Computed properties of Sr3PtAl2InSn2 (Amm2)

Sr3PtAl2InSn2 was derived from Sr3PtIn3Sn2 (P-62m) by replacing 66.7% of the In by Al in an ordered pattern.

VASP relaxed the cell in r2SCAN, with PBE PAW potentials (Al, Sr_sv, In_d, Sn_d, Pt), a 450 eV cutoff, Gaussian smearing of 0.1 eV. That geometry also served for LDA (GPAW). A copy was also relaxed with PBEsol (Quantum ESPRESSO) and the machine-learned potential MACE-MPA-0.

Computing times, on virtual CPUs of a shared Intel Xeon server
Method | k-points | One run
r2SCAN (VASP) | 5×5×7 | not given
r2SCAN (GPAW) | 5×5×7 | 12 min on 8 CPUs
PBEsol (Quantum ESPRESSO) | 5×5×7 | not given
LDA (GPAW) | 5×5×7 | 5.3 min on 2 CPUs
MACE-MPA-0 | n/a | under 1 s on 1 CPU
One run is the wall time to compute the 9-atom cell from scratch, at fixed geometry with those k-points, plus any analysis of its bands, orbitals and charges, which differs between methods.

The density of states is a broadened average over interpolated bands, and can be 20% or more from the value at the Fermi level itself. The k-mesh alone can make changes of about 3% in the density of states, so its trend here is hardly resolved.

The crystal is orthorhombic (Amm2). Its primitive cell in POSCAR format:
Sr3PtAl2InSn2
1.0
0 6.6151 3.7224
0 -6.699 3.8677
4.6465 0 0
Sr Al In Sn Pt
3 2 1 2 1
Direct
0.4086 0.9979 0
0.5914 0.5892 0
0 0.4091 0
0.789 0.0035 0.5
0.211 0.2145 0.5
0 0.7734 0.5
0.3434 0.6684 0.5
0.6566 0.325 0.5
0 0.0191 0

Property | Method and value
Formation energy (eV/atom) | r2SCAN gives −0.656, PBEsol gives −0.607, MACE-MPA-0 gives −0.578
Volume per atom (Å³) | r2SCAN gives 26.08, PBEsol gives 25.11, MACE-MPA-0 gives 26.59
Bulk modulus (GPa) | MACE-MPA-0 gives 48
Density of states within 0.4 eV of E_F (states/eV per atom) | r2SCAN gives 0.42, PBEsol gives 0.44, LDA gives 0.46

It has no band gap in r2SCAN. r2SCAN-L in the program VASP has no result, as it failed a test of convergence.

At 0 K, MACE-MPA-0 finds no imaginary vibration in a supercell of 72 atoms.